Relaxed structures: WTi3O8

In WTi3O8, one Ti atom in 6 (site 1 of 2) was replaced by V, Sb or Bi. All runs used one cell of 24 atoms, in which the atoms and the lattice relaxed.

WTi3O8 (Cmmm), spin-polarized, relaxed in PBE:
{"group": "Cmmm", "cell": {"a": 6.596, "b": 6.719, "c": 5.912}, "sites": [["O", "4g", 0.2014, 0, 0], ["O", "4h", 0.1973, 0, 0.5], ["O", "8n", 0, 0.3008, 0.2435], ["Ti", "2c", 0, 0.5, 0.5], ["Ti", "4k", 0, 0, 0.2558], ["W", "2b", 0, 0.5, 0]]}

V substituting for Ti (site 1 of 2) in WTi3O8 (Cmmm), 1 in 6, spin-polarized, relaxed in PBE:
24
Lattice="6.599 0 0 0 -6.7023 0 -3.2995 3.3511 -5.8978" pbc="T T T"
O -1.33 0 -5.878
O 1.33 0 -5.878
W 3.299 0 -5.852
O 0 -2.026 -4.465
O 3.299 -1.353 -4.457
O 3.299 1.353 -4.457
O 0 2.026 -4.465
V 3.299 -3.351 -4.413
Ti 0 0 -4.401
Ti 3.299 0 -2.965
Ti 0 -3.351 -2.938
O 1.968 -3.351 -2.932
O 4.631 -3.351 -2.932
O -1.293 0 -2.945
O 1.293 0 -2.945
Ti 3.299 -3.351 -1.598
Ti 0 0 -1.468
O 3.299 -5.357 -1.44
O 0 -4.679 -1.431
O 0 -2.023 -1.431
O 3.299 -1.345 -1.44
O 1.35 0 -0.009
W 3.299 0 -0.026
O 5.249 0 -0.009

Bi substituting for Ti (site 1 of 2) in WTi3O8 (Cmmm), 1 in 6, spin-polarized, relaxed in PBE:
24
Lattice="6.6582 0 0 0 -6.8396 0 -3.3291 3.4198 -6.1292" pbc="T T T"
O -1.329 0 -6.08
O 1.329 0 -6.08
Bi 3.329 -3.42 -4.572
O 0 -2.137 -4.65
O 3.329 -1.179 -4.616
Ti 0 0 -4.589
O 3.329 1.179 -4.616
O 0 2.137 -4.65
O -1.285 0 -3.138
O 1.285 0 -3.138
Ti 0 -3.42 -2.987
Ti 3.329 0 -2.976
O 1.929 -3.42 -2.766
O 4.73 -3.42 -2.766
Ti 0 0 -1.689
O 3.329 -5.462 -1.576
O 3.329 -1.378 -1.576
Ti 3.329 -3.42 -1.475
O 0 -4.816 -1.399
O 0 -2.024 -1.399
O 1.444 0 -0.301
O 5.214 0 -0.301
W 0 -3.42 -0.04
W 3.329 0 -0.045
